Relaxed structures: Pt2AuAg

In Pt2AuAg, every Pt atom was replaced by Ni or Rh. Each began in the structure of Pt2AuAg, and the atoms and the lattice relaxed within its symmetry.

Rh2AuAg (P2/m), held on the lattice of Pt2AuAg, spin-polarized, relaxed in PBEsol (Quantum ESPRESSO):
{"group": "P2/m", "cell": {"a": 4.832, "b": 2.784, "c": 4.953, "beta": 109.18}, "sites": [["Ag", "1e", 0.5, 0.5, 0], ["Au", "1a", 0, 0, 0], ["Rh", "1f", 0, 0.5, 0.5], ["Rh", "1g", 0.5, 0, 0.5]]}
